Relaxed structures: Cs2AgInCl6

In Cs2AgInCl6, every In atom was replaced by Al, Sc or Bi. Each began in the structure of Cs2AgInCl6, and the atoms and the lattice relaxed within its symmetry.

Cs2AgInCl6 (Fm-3m), relaxed in optB88-vdW (CP2K):
{"group": "Fm-3m", "cell": {"a": 10.555}, "sites": [["Ag", "4b", 0, 0, 0.5], ["Cl", "24e", 0, 0, 0.2426], ["Cs", "8c", 0.25, 0.25, 0.25], ["In", "4a", 0, 0, 0]]}

Cs2AgAlCl6 (Fm-3m), relaxed in PBEsol (our DFT code):
{"group": "Fm-3m", "cell": {"a": 10.098}, "sites": [["Ag", "4b", 0, 0, 0.5], ["Al", "4a", 0, 0, 0], ["Cl", "24e", 0, 0, 0.2323], ["Cs", "8c", 0.25, 0.25, 0.25]]}

Cs2AgAlCl6 (Fm-3m), relaxed in PBE (VASP):
{"group": "Fm-3m", "cell": {"a": 10.36}, "sites": [["Ag", "4b", 0, 0, 0.5], ["Al", "4a", 0, 0, 0], ["Cl", "24e", 0, 0, 0.2288], ["Cs", "8c", 0.25, 0.25, 0.25]]}

Cs2AgAlCl6 (Fm-3m), relaxed in optB88-vdW (CP2K):
{"group": "Fm-3m", "cell": {"a": 10.253}, "sites": [["Ag", "4b", 0, 0, 0.5], ["Al", "4a", 0, 0, 0], ["Cl", "24e", 0, 0, 0.2302], ["Cs", "8c", 0.25, 0.25, 0.25]]}

Cs2AgScCl6 (Fm-3m), relaxed in PBEsol (our DFT code):
{"group": "Fm-3m", "cell": {"a": 10.322}, "sites": [["Ag", "4b", 0, 0, 0.5], ["Cl", "24e", 0, 0, 0.2399], ["Cs", "8c", 0.25, 0.25, 0.25], ["Sc", "4a", 0, 0, 0]]}

Cs2AgScCl6 (Fm-3m), relaxed in optB88-vdW (CP2K):
{"group": "Fm-3m", "cell": {"a": 10.464}, "sites": [["Ag", "4b", 0, 0, 0.5], ["Cl", "24e", 0, 0, 0.2378], ["Cs", "8c", 0.25, 0.25, 0.25], ["Sc", "4a", 0, 0, 0]]}

Cs2AgBiCl6 (Fm-3m), relaxed in optB88-vdW (CP2K):
{"group": "Fm-3m", "cell": {"a": 10.863}, "sites": [["Ag", "4b", 0, 0, 0.5], ["Bi", "4a", 0, 0, 0], ["Cl", "24e", 0, 0, 0.2522], ["Cs", "8c", 0.25, 0.25, 0.25]]}

Cs2AgBiCl6 (Fm-3m), held on the lattice of Cs2AgInCl6, relaxed in PBEsol (our DFT code):
{"group": "Fm-3m", "cell": {"a": 10.384}, "sites": [["Ag", "4b", 0, 0, 0.5], ["Bi", "4a", 0, 0, 0], ["Cl", "24e", 0, 0, 0.2546], ["Cs", "8c", 0.25, 0.25, 0.25]]}

Cs2AgBiCl6 (Fm-3m), held on the lattice of Cs2AgInCl6, relaxed in PBE (VASP):
{"group": "Fm-3m", "cell": {"a": 10.654}, "sites": [["Ag", "4b", 0, 0, 0.5], ["Bi", "4a", 0, 0, 0], ["Cl", "24e", 0, 0, 0.2523], ["Cs", "8c", 0.25, 0.25, 0.25]]}

Cs2AgBiCl6 (Fm-3m), held on the lattice of Cs2AgInCl6, relaxed in r2SCAN (our DFT code):
{"group": "Fm-3m", "cell": {"a": 10.517}, "sites": [["Ag", "4b", 0, 0, 0.5], ["Bi", "4a", 0, 0, 0], ["Cl", "24e", 0, 0, 0.2529], ["Cs", "8c", 0.25, 0.25, 0.25]]}

Cs2AgBiCl6 (Fm-3m), held on the lattice of Cs2AgInCl6, relaxed in optB88-vdW (CP2K):
{"group": "Fm-3m", "cell": {"a": 10.555}, "sites": [["Ag", "4b", 0, 0, 0.5], ["Bi", "4a", 0, 0, 0], ["Cl", "24e", 0, 0, 0.2544], ["Cs", "8c", 0.25, 0.25, 0.25]]}
